Crystal record: Li3AgH4F8 (R-3m)

Li3AgH4F8 was built from NaHF2 (R-3m) by replacing Na by Ag, then replacing 75% of the Ag by Li in an ordered pattern.

Structure relaxed by PBEsol in the program VASP. Also run on that structure: the hybrid HSE06@PBE (GPAW). Relaxed separately: the machine-learned potential SevenNet-l3i5.

Computing times, on virtual CPUs of a shared server
Method | k-points | One run
PBEsol (VASP) | 4×4×4 | not given
HSE06@PBE (GPAW) | 3×3×3 | 2.5 min on 2 CPUs
SevenNet-l3i5 | n/a | 1.4 s on 1 CPU
One run is the wall time to compute the 16-atom cell from scratch, at fixed geometry with those k-points, plus any analysis of its bands, orbitals and charges, which differs between methods.

Band gap (eV): PBEsol gives 3.10, HSE06@PBE gives 5.26
Formation energy (eV/atom): PBEsol gives −2.076, SevenNet-l3i5 gives −2.061
Volume per atom (Å³): PBEsol gives 9.88, SevenNet-l3i5 gives 10.43
Bulk modulus (GPa): PBEsol gives 47, SevenNet-l3i5 gives 42
Harmonic-mean electron mass (m_e): PBEsol gives 0.697
Shear modulus (GPa): PBEsol gives 15, SevenNet-l3i5 gives 12

In PBEsol the gap is direct in this ordered cell; the valence edge is mainly Ag d and F p.

At 0 K, SevenNet-l3i5 finds no imaginary vibration at the zone centre. Its PBEsol energy of mixing from AgHF2 and LiHF2 in the R-3m structure is +27 meV/atom.

data_Li3AgH4F8
_symmetry_space_group_name_H-M 'R-3m'
_symmetry_Int_Tables_number 166
_cell_length_a 6.434
_cell_length_b 6.434
_cell_length_c 13.235
_cell_angle_alpha 90
_cell_angle_beta 90
_cell_angle_gamma 120
loop_
_atom_site_label
_atom_site_fract_x
_atom_site_fract_y
_atom_site_fract_z
H1 0 0.5 0
H2 0 0 0
F1 0.5219 0.0438 0.0845
F2 0 0 0.0865
Li1 0 0.5 0.5
Ag1 0 0 0.5

Li has 6 F at 2.06 to 2.14 Å; Ag has 6 F at 2.37 Å.